Relaxed structures: RuFeTe4

A uniaxial stress strained RuFeTe4 along [010]. Positive strain is tensile. Indices refer to the conventional cell of the ordered crystal (P2/m). The atoms and the rest of the lattice relaxed, so that the only stress is the imposed one.

RuFeTe4 (P2/m), -1% uniaxial strain along [010], relaxed in LDA:
{"group": "P2/m", "cell": {"a": 5.221, "b": 3.856, "c": 6.241, "beta": 90.03}, "sites": [["Fe", "1a", 0, 0, 0], ["Ru", "1h", 0.5, 0.5, 0.5], ["Te", "2m", 0.2164, 0, 0.6433], ["Te", "2n", 0.2695, 0.5, 0.1313]]}

RuFeTe4 (P2/m), +1% uniaxial strain along [010], relaxed in LDA:
{"group": "P2/m", "cell": {"a": 5.177, "b": 3.934, "c": 6.23, "beta": 90.08}, "sites": [["Fe", "1a", 0, 0, 0], ["Ru", "1h", 0.5, 0.5, 0.5], ["Te", "2m", 0.2191, 0, 0.357], ["Te", "2n", 0.2676, 0.5, 0.8685]]}

RuFeTe4 (P2/m), +2% uniaxial strain along [010], relaxed in LDA:
{"group": "P2/m", "cell": {"a": 5.156, "b": 3.973, "c": 6.224, "beta": 90.14}, "sites": [["Fe", "1a", 0, 0, 0], ["Ru", "1h", 0.5, 0.5, 0.5], ["Te", "2m", 0.2204, 0, 0.3571], ["Te", "2n", 0.2668, 0.5, 0.8683]]}

RuFeTe4 (P2/m), +2% uniaxial strain along [010], other dimensions held, relaxed in LDA:
{"group": "P2/m", "cell": {"a": 5.198, "b": 3.973, "c": 6.235, "beta": 90.02}, "sites": [["Fe", "1a", 0, 0, 0], ["Ru", "1h", 0.5, 0.5, 0.5], ["Te", "2m", 0.2203, 0, 0.3574], ["Te", "2n", 0.2669, 0.5, 0.8686]]}
